Crystal record: InGa3Te2Se2 (R3m)

The starting structure is that of GaSe (R3m), with 1/4 of the Ga replaced by In and 1/2 of the Se replaced by Te in one ordered arrangement.

We optimised the atoms and lattice with plane-wave r2SCAN+D3(BJ) in our DFT code, keeping the symmetry. For comparison we relaxed it with the hybrid HSE06+D3(BJ) (our DFT code) and rVV10 (our DFT code).

Computing times, on virtual CPUs of a shared AMD EPYC server
Method | k-points | One run
r2SCAN+D3(BJ) (our DFT code) | 8×8×8 | 2.7 min on 1 CPU
rVV10 (our DFT code) | 8×8×8 | 1.9 min on 1 CPU
SCAN+rVV10 (VASP) | 8×8×8 | not given
r2SCAN+D4 (our DFT code) | 8×8×8 | 87 s on 1 CPU
DD-r2SCANH+SOC (our DFT code) | 4×4×4 | 3.1 min on 12 CPUs
HSE06+D3(BJ) (our DFT code) | 4×4×4 | 71 s on 2 CPUs
One run is the wall time to compute the 8-atom cell from scratch, at fixed geometry with those k-points, plus any analysis of its bands, orbitals and charges, which differs between methods. One run of DD-r2SCANH+SOC (our DFT code) leaves out the run for its permittivity. Semilocal runs correct the energies, forces and stresses of HSE06+D3(BJ) (our DFT code) for a coarse k-mesh, and a single run's time leaves them out.

Spin-orbit coupling is left out of the properties listed below, though the crystal holds Te. HSE06+D3(BJ) (our DFT code): In tests on layered crystals, this functional made a layer's own lattice about 1% too small, and put the layers about 3% too close. The HSE06+D3(BJ) k-mesh is coarse, which can put its gap about 0.05 eV off.

The crystal is trigonal (R3m). Its primitive cell in extended XYZ format, in Å:
8
Lattice="1.9872 -3.4419 0 1.9872 3.4419 0 -1.9872 1.1473 16.696" pbc="T T T"
Ga 0 0 0.989
Ga 0 2.295 9.95
Ga 1.987 1.147 15.255
Se 0 0 14.2
Se 1.987 1.147 11.012
In 1.987 -1.147 7.345
Te 1.987 -1.147 2.282
Te 1.987 1.147 5.785

At 0 K, r2SCAN+D3(BJ) finds no imaginary vibration at the zone centre, though r2SCAN+D4 in our DFT code finds a vibration that is very soft or unstable.

Band gap (eV): r2SCAN+D3(BJ) gives 0.60, HSE06+D3(BJ) gives 0.83
Formation energy (eV/atom): r2SCAN+D3(BJ) gives −0.493, HSE06+D3(BJ) gives −0.467, rVV10 gives −0.383
Volume per atom (Å³): r2SCAN+D3(BJ) gives 28.55, HSE06+D3(BJ) gives 27.10, rVV10 gives 29.73
Bulk modulus (GPa): HSE06+D3(BJ) gives 33, rVV10 gives 28

In r2SCAN+D3(BJ) the gap is direct; the valence edge is mainly Se p and Te p. Local-orbital LDA in the program CP2K disagrees on the band gap, giving 0.05 eV. PBEsol+D3(BJ) in the program VASP disagrees on the band gap, giving 0.14 eV.